Relaxed structures: Ta4V2C3

One point defect at a time was put into Ta4V2C3: C vacancy (site 2 of 3); V vacancy (site 1 of 2); Ta vacancy (site 2 of 4). The perfect cell has 36 atoms. Its lattice was held, and the atoms relaxed.

Ta4V2C3 (P3m1), relaxed in r2SCAN+SOC:
{"group": "P3m1", "cell": {"a": 3.049, "c": 14.368}, "sites": [["C", "1a", 0, 0, 0.3379], ["C", "1a", 0, 0, 0.6633], ["C", "1a", 0, 0, 0.9894], ["Ta", "1b", "1/3", "2/3", 0.2494], ["Ta", "1c", "2/3", "1/3", 0.0788], ["Ta", "1c", "2/3", "1/3", 0.4262], ["Ta", "1c", "2/3", "1/3", 0.7524], ["V", "1b", "1/3", "2/3", 0.5883], ["V", "1b", "1/3", "2/3", 0.9143]]}

A neutral C vacancy (site 2 of 3) in Ta4V2C3 (P3m1), 36-atom cell, relaxed in r2SCAN:
{"group": "P3m1", "cell": {"a": 6.098, "c": 14.376}, "sites": [["C", "1a", 0, 0, 0.3383], ["C", "1a", 0, 0, 0.9897], ["C", "3d", 0.5, 0.0001, 0.3383], ["C", "3d", 0.5002, 0.0003, 0.9892], ["C", "3d", 0.5003, 0.0007, 0.6633], ["Ta", "1b", "1/3", "2/3", 0.0787], ["Ta", "1b", "1/3", "2/3", 0.4284], ["Ta", "1b", "1/3", "2/3", 0.7517], ["Ta", "1c", "2/3", "1/3", 0.2493], ["Ta", "3d", 0.1667, 0.3335, 0.2496], ["Ta", "3d", 0.3322, 0.1661, 0.4269], ["Ta", "3d", 0.3338, 0.1669, 0.0789], ["Ta", "3d", 0.334, 0.167, 0.7521], ["V", "1c", "2/3", "1/3", 0.5894], ["V", "1c", "2/3", "1/3", 0.9131], ["V", "3d", 0.1663, 0.3327, 0.9144], ["V", "3d", 0.1737, 0.3475, 0.5867]]}

A neutral C vacancy (site 2 of 3) in Ta4V2C3 (P3m1), 36-atom cell, relaxed in PBEsol:
{"group": "P3m1", "cell": {"a": 6.068, "c": 14.303}, "sites": [["C", "1b", "1/3", "2/3", 0.3383], ["C", "1b", "1/3", "2/3", 0.9894], ["C", "3d", 0.3323, 0.1662, 0.6635], ["C", "3d", 0.333, 0.1665, 0.9888], ["C", "3d", 0.3334, 0.1667, 0.3384], ["Ta", "1a", 0, 0, 0.2496], ["Ta", "1c", "2/3", "1/3", 0.078], ["Ta", "1c", "2/3", "1/3", 0.4281], ["Ta", "1c", "2/3", "1/3", 0.7515], ["Ta", "3d", 0.1663, 0.3325, 0.7524], ["Ta", "3d", 0.1664, 0.3328, 0.0783], ["Ta", "3d", 0.1671, 0.3343, 0.427], ["Ta", "3d", 0.5001, 0.0001, 0.2497], ["V", "1a", 0, 0, 0.5901], ["V", "1a", 0, 0, 0.9127], ["V", "3d", 0.0008, 0.5004, 0.9145], ["V", "3d", 0.5067, 0.0133, 0.5871]]}

A neutral C vacancy (site 2 of 3) in Ta4V2C3 (P3m1), 36-atom cell, relaxed in r2SCAN+SOC:
{"group": "P3m1", "cell": {"a": 6.097, "c": 14.368}, "sites": [["C", "1a", 0, 0, 0.3383], ["C", "1a", 0, 0, 0.9897], ["C", "3d", 0.5, 0.0001, 0.3383], ["C", "3d", 0.5002, 0.0003, 0.9892], ["C", "3d", 0.5003, 0.0006, 0.6633], ["Ta", "1b", "1/3", "2/3", 0.0788], ["Ta", "1b", "1/3", "2/3", 0.4283], ["Ta", "1b", "1/3", "2/3", 0.7517], ["Ta", "1c", "2/3", "1/3", 0.2494], ["Ta", "3d", 0.1667, 0.3334, 0.2497], ["Ta", "3d", 0.3323, 0.1662, 0.4269], ["Ta", "3d", 0.3337, 0.1669, 0.079], ["Ta", "3d", 0.3339, 0.1669, 0.7521], ["V", "1c", "2/3", "1/3", 0.5893], ["V", "1c", "2/3", "1/3", 0.9131], ["V", "3d", 0.1664, 0.3328, 0.9144], ["V", "3d", 0.1737, 0.3473, 0.5867]]}

A neutral V vacancy (site 1 of 2) in Ta4V2C3 (P3m1), 36-atom cell, relaxed in r2SCAN:
{"group": "P3m1", "cell": {"a": 6.098, "c": 14.376}, "sites": [["C", "1b", "1/3", "2/3", 0.3377], ["C", "1b", "1/3", "2/3", 0.6653], ["C", "1b", "1/3", "2/3", 0.9862], ["C", "3d", 0.3332, 0.1666, 0.3371], ["C", "3d", 0.3338, 0.1669, 0.6634], ["C", "3d", 0.3468, 0.1734, 0.9909], ["Ta", "1a", 0, 0, 0.2484], ["Ta", "1c", "2/3", "1/3", 0.0858], ["Ta", "1c", "2/3", "1/3", 0.4253], ["Ta", "1c", "2/3", "1/3", 0.7558], ["Ta", "3d", 0.0011, 0.5005, 0.2483], ["Ta", "3d", 0.1644, 0.3289, 0.0738], ["Ta", "3d", 0.1649, 0.3298, 0.753], ["Ta", "3d", 0.1665, 0.333, 0.4258], ["V", "1a", 0, 0, 0.5875], ["V", "3d", 0.5004, 0.0008, 0.5894], ["V", "3d", 0.5052, 0.0104, 0.9161]]}

A neutral V vacancy (site 1 of 2) in Ta4V2C3 (P3m1), 36-atom cell, relaxed in PBEsol:
{"group": "P3m1", "cell": {"a": 6.068, "c": 14.303}, "sites": [["C", "1b", "1/3", "2/3", 0.3378], ["C", "1b", "1/3", "2/3", 0.6651], ["C", "1b", "1/3", "2/3", 0.9858], ["C", "3d", 0.3331, 0.1666, 0.3372], ["C", "3d", 0.3336, 0.1668, 0.6637], ["C", "3d", 0.3449, 0.1725, 0.9898], ["Ta", "1a", 0, 0, 0.2486], ["Ta", "1c", "2/3", "1/3", 0.0852], ["Ta", "1c", "2/3", "1/3", 0.4255], ["Ta", "1c", "2/3", "1/3", 0.755], ["Ta", "3d", 0.001, 0.5005, 0.2486], ["Ta", "3d", 0.1646, 0.3292, 0.0736], ["Ta", "3d", 0.1655, 0.331, 0.7529], ["Ta", "3d", 0.1665, 0.3329, 0.4261], ["V", "1a", 0, 0, 0.5885], ["V", "3d", 0.5003, 0.0006, 0.5899], ["V", "3d", 0.5057, 0.0114, 0.9161]]}

A neutral V vacancy (site 1 of 2) in Ta4V2C3 (P3m1), 36-atom cell, relaxed in r2SCAN+SOC:
{"group": "P3m1", "cell": {"a": 6.097, "c": 14.368}, "sites": [["C", "1b", "1/3", "2/3", 0.3377], ["C", "1b", "1/3", "2/3", 0.6653], ["C", "1b", "1/3", "2/3", 0.9862], ["C", "3d", 0.3332, 0.1666, 0.337], ["C", "3d", 0.3339, 0.1669, 0.6634], ["C", "3d", 0.3467, 0.1734, 0.9911], ["Ta", "1a", 0, 0, 0.2484], ["Ta", "1c", "2/3", "1/3", 0.0857], ["Ta", "1c", "2/3", "1/3", 0.4252], ["Ta", "1c", "2/3", "1/3", 0.7557], ["Ta", "3d", 0.001, 0.5005, 0.2484], ["Ta", "3d", 0.1645, 0.3289, 0.0739], ["Ta", "3d", 0.1649, 0.3299, 0.7529], ["Ta", "3d", 0.1665, 0.333, 0.4257], ["V", "1a", 0, 0, 0.5876], ["V", "3d", 0.5004, 0.0007, 0.5894], ["V", "3d", 0.5052, 0.0103, 0.9162]]}

A neutral Ta vacancy (site 2 of 4) in Ta4V2C3 (P3m1), 36-atom cell, relaxed in r2SCAN:
{"group": "P3m1", "cell": {"a": 6.098, "c": 14.376}, "sites": [["C", "1c", "2/3", "1/3", 0.3399], ["C", "1c", "2/3", "1/3", 0.6605], ["C", "1c", "2/3", "1/3", 0.9896], ["C", "3d", 0.1667, 0.3334, 0.9901], ["C", "3d", 0.167, 0.334, 0.6623], ["C", "3d", 0.1705, 0.341, 0.3371], ["Ta", "1a", 0, 0, 0.0797], ["Ta", "1a", 0, 0, 0.7526], ["Ta", "1b", "1/3", "2/3", 0.244], ["Ta", "3d", 0.0005, 0.5003, 0.7516], ["Ta", "3d", 0.0061, 0.5031, 0.4247], ["Ta", "3d", 0.3283, 0.1641, 0.2535], ["Ta", "3d", 0.5003, 0.0006, 0.08], ["V", "1b", "1/3", "2/3", 0.5858], ["V", "1b", "1/3", "2/3", 0.9152], ["V", "3d", 0.3318, 0.1659, 0.5879], ["V", "3d", 0.3328, 0.1664, 0.9148]]}

A neutral Ta vacancy (site 2 of 4) in Ta4V2C3 (P3m1), 36-atom cell, relaxed in PBEsol:
{"group": "P3m1", "cell": {"a": 6.068, "c": 14.303}, "sites": [["C", "1c", "2/3", "1/3", 0.34], ["C", "1c", "2/3", "1/3", 0.6608], ["C", "1c", "2/3", "1/3", 0.9893], ["C", "3d", 0.1667, 0.3334, 0.9898], ["C", "3d", 0.1669, 0.3337, 0.6622], ["C", "3d", 0.17, 0.3399, 0.3377], ["Ta", "1a", 0, 0, 0.0792], ["Ta", "1a", 0, 0, 0.7519], ["Ta", "1b", "1/3", "2/3", 0.2443], ["Ta", "3d", 0.0003, 0.5001, 0.7513], ["Ta", "3d", 0.0066, 0.5033, 0.4251], ["Ta", "3d", 0.3286, 0.1643, 0.2535], ["Ta", "3d", 0.5003, 0.0005, 0.0794], ["V", "1b", "1/3", "2/3", 0.5866], ["V", "1b", "1/3", "2/3", 0.9153], ["V", "3d", 0.3327, 0.1663, 0.9148], ["V", "3d", 0.3328, 0.1664, 0.588]]}

A neutral Ta vacancy (site 2 of 4) in Ta4V2C3 (P3m1), 36-atom cell, relaxed in r2SCAN+SOC:
{"group": "P3m1", "cell": {"a": 6.097, "c": 14.368}, "sites": [["C", "1c", "2/3", "1/3", 0.3399], ["C", "1c", "2/3", "1/3", 0.6605], ["C", "1c", "2/3", "1/3", 0.9896], ["C", "3d", 0.1667, 0.3334, 0.9902], ["C", "3d", 0.167, 0.334, 0.6623], ["C", "3d", 0.1705, 0.3409, 0.337], ["Ta", "1a", 0, 0, 0.0798], ["Ta", "1a", 0, 0, 0.7525], ["Ta", "1b", "1/3", "2/3", 0.2441], ["Ta", "3d", 0.0005, 0.5002, 0.7515], ["Ta", "3d", 0.0061, 0.503, 0.4246], ["Ta", "3d", 0.3283, 0.1642, 0.2535], ["Ta", "3d", 0.5003, 0.0006, 0.08], ["V", "1b", "1/3", "2/3", 0.5858], ["V", "1b", "1/3", "2/3", 0.9152], ["V", "3d", 0.3316, 0.1658, 0.5879], ["V", "3d", 0.3328, 0.1664, 0.9148]]}
